Relaxed structures: Ga5AlAs6

In Ga5AlAs6, one Ga atom in 10 (site 2 of 3) was replaced by Fe or Ge. All runs used one cell of 24 atoms, in which the atoms and the lattice relaxed.

Ga5AlAs6 (P2), relaxed in PBE (GPAW):
{"group": "P2", "cell": {"a": 5.768, "b": 5.768, "c": 9.094, "beta": 108.48}, "sites": [["Al", "1c", 0.5, 0.5, 0], ["As", "1b", 0, 0.2499, 0.5], ["As", "1d", 0.5, 0.75, 0.5], ["As", "2e", 0.1681, 0.7488, 0.8342], ["As", "2e", 0.334, 0.2511, 0.1658], ["Ga", "1a", 0, 0, 0], ["Ga", "2e", 0.1666, 0.5, 0.3332], ["Ga", "2e", 0.3335, 0, 0.6669]]}

Fe substituting for Ga (site 2 of 3) in Ga5AlAs6 (P2), 1 in 10, spin-polarized, relaxed in PBE (GPAW):
24
Lattice="1.8184 -5.4536 -5.7484 -1.8184 5.4536 -5.7484 7.2779 5.4566 0" pbc="T T T"
As 0.899 1.822 -10.052
As 6.379 3.635 -10.052
Ga 2.725 0.901 -8.615
Ga 4.553 4.555 -8.615
As 1.764 -0.888 -7.152
As 7.284 0.923 -7.194
As 3.639 2.728 -7.184
As -0.007 4.533 -7.194
As 5.513 6.344 -7.152
Ga 3.626 -1.812 -5.757
Ga 3.652 7.269 -5.757
Fe 0 0 -5.741
Ga 5.464 1.829 -5.742
Ga 1.814 3.628 -5.742
As 4.547 0.003 -4.311
As 0.879 1.777 -4.343
As 6.399 3.679 -4.343
As 2.731 5.453 -4.311
Ga 2.716 0.913 -2.882
Al -0.895 2.733 -2.874
Al 8.173 2.723 -2.874
Ga 4.561 4.544 -2.882
As 3.639 2.728 -1.441
Ga 0 0 -0.002

Ge substituting for Ga (site 2 of 3) in Ga5AlAs6 (P2), 1 in 10, relaxed in PBE (GPAW):
24
Lattice="1.8393 -5.4974 -5.7956 -1.8393 5.4974 -5.7956 7.3002 5.48 0" pbc="T T T"
Ga 0 0 -11.589
As 0.9 1.83 -10.139
As 6.4 3.65 -10.139
Ga 2.737 0.925 -8.701
Al 8.191 2.721 -8.695
Al -0.891 2.758 -8.695
Ga 4.563 4.555 -8.701
As 1.844 -0.943 -7.266
As 5.456 6.423 -7.266
As 7.319 0.906 -7.246
As 3.65 2.74 -7.239
As -0.019 4.574 -7.246
Ga 3.672 -1.842 -5.782
Ge 0 0 -5.804
Ga 5.482 1.815 -5.81
Ga 1.818 3.665 -5.81
Ga 3.628 7.322 -5.782
As 4.578 -0.002 -4.343
As 0.905 1.848 -4.324
As 6.395 3.632 -4.324
As 2.722 5.482 -4.343
Ga 2.751 0.899 -2.892
Ga 4.549 4.581 -2.892
As 3.65 2.74 -1.453
